Computed properties of OsPt2Ni (P4/mmm)

This crystal was modelled from FePt2Ni (P4/mmm) by replacing Fe by Os.

VASP relaxed the cell in PBEsol, with PBE PAW potentials (Ni, Os, Pt), a 450 eV cutoff, Gaussian smearing of 0.1 eV. A copy was also relaxed with the machine-learned potential PET-OMat-S.

Computing times, on virtual CPUs of a shared server
Method | k-points | One run
PBEsol (VASP) | 10×10×11 | 57 s on 1 CPU
r2SCAN (VASP) | 10×10×11 | 1.9 min on 2 CPUs
PET-OMat-S | n/a | under 1 s on 1 CPU
One run is the wall time to compute the 4-atom cell from scratch, at fixed geometry with those k-points, plus any analysis of its bands, orbitals and charges, which differs between methods.

The properties listed below are for a state with no moment on Ni. The plasma energy is the unscreened one, from the bands' slopes on the Fermi surface, which was sampled on a fine grid of its own, and not on the k-mesh. It is not the plasmon's energy, which is shifted by transitions between bands. Among metals that have been measured, Drude fits to optical data mostly come within 10% of such values for simple and noble metals. They are up to about 40% lower for transition metals and their compounds, and lower still for strongly correlated ones. The mean over directions is a root mean square. Spin-orbit coupling can matter with Os and Pt: in tests on metals with 5d elements, it lowered the plasma energy by 5% typically and 17% at most. The product ρλ of resistivity and mean free path follows from the Fermi surface alone, which was sampled on a fine grid of its own, and not on the k-mesh. It assumes one mean free path λ for all electrons, and gives neither ρ nor λ by itself. The smaller it is, the less resistivity a thin film's or wire's surfaces add. As a guide to real films it is rough: among metals that have been measured, fits to resistivity against thickness match it for some, and are larger for most, at times tenfold. The mean over directions is a harmonic one. Spin-orbit coupling can matter with Os and Pt: in tests on W and Pt, it raised ρλ by 10 to 25%.

{"space_group": "P4/mmm (No. 123)", "abc_angstrom": [3.783, 3.783, 3.818], "angles": [90, 90, 90], "sites": [["Os", "1a", 0, 0, 0], ["Ni", "1c", 0.5, 0.5, 0], ["Pt", "2e", 0, 0.5, 0.5]]}

Formation energy (eV/atom): PBEsol gives 0.165, PET-OMat-S gives 0.168
Volume per atom (Å³): PBEsol gives 13.66, PET-OMat-S gives 14.17
Drude plasma energy (mean over directions), in eV: PBEsol gives 6.79
Resistivity times mean free path, ρλ (mean over directions), in 10⁻¹⁶ Ω m²: PBEsol gives 5.03

It has no band gap in PBEsol, and the states at the Fermi level are mainly Os d, Pt d and Ni d.

At 0 K, PBEsol finds no imaginary vibration at the zone centre. In PBEsol it is unstable against its elements.